Orthorhombic ZrTa3Si2 from first principles

The starting structure is that of Ta2Si (I4/mcm), with 1/4 of the Ta replaced by Zr in one ordered arrangement.

Structure relaxed by PBE in the program VASP. Also run on that structure: r2SCAN (VASP). Relaxed separately: the machine-learned potential PET-MAD-S 1.6.

Computing times, on virtual CPUs of a shared server
Method | k-points | One run
PBE (VASP) | 7×5×5 | 3 min on 2 CPUs
r2SCAN (VASP) | 7×5×5 | 3.8 min on 6 CPUs
PET-MAD-S 1.6 | n/a | under 1 s on 1 CPU
One run is the wall time to compute the 12-atom cell from scratch, at fixed geometry with those k-points, plus any analysis of its bands, orbitals and charges, which differs between methods.

The density of states is a broadened average over interpolated bands, and can be 20% or more from the value at the Fermi level itself.

The crystal is orthorhombic (Pmc21). Its primitive cell in extended XYZ format, in Å:
12
Lattice="-5.1487 0 0 0 -6.2829 0 0 0 6.2851" pbc="T T T"
Si -1.258 -1.596 6.274
Si -3.891 -1.596 6.274
Si -3.891 -4.687 3.131
Si -1.258 -4.687 3.131
Zr -2.574 -0.579 2.15
Zr -2.574 -5.704 5.292
Ta 0 -5.717 0.997
Ta 0 -0.566 4.14
Ta 0 -3.695 5.254
Ta 0 -2.588 2.111
Ta -2.574 -2.613 4.192
Ta -2.574 -3.67 1.049

Property | Method and value
Formation energy (eV/atom) | PBE gives −0.595, PET-MAD-S 1.6 gives −0.655
Volume per atom (Å³) | PBE gives 16.94, PET-MAD-S 1.6 gives 16.73
Bulk modulus (GPa) | PET-MAD-S 1.6 gives 162
Density of states within 0.4 eV of E_F (states/eV per atom) | PBE gives 0.59, r2SCAN gives 0.54

It has no band gap in PBE, and the states at the Fermi level are mainly Ta d.

At 0 K, PET-MAD-S 1.6 finds no imaginary vibration in a supercell of 24 atoms.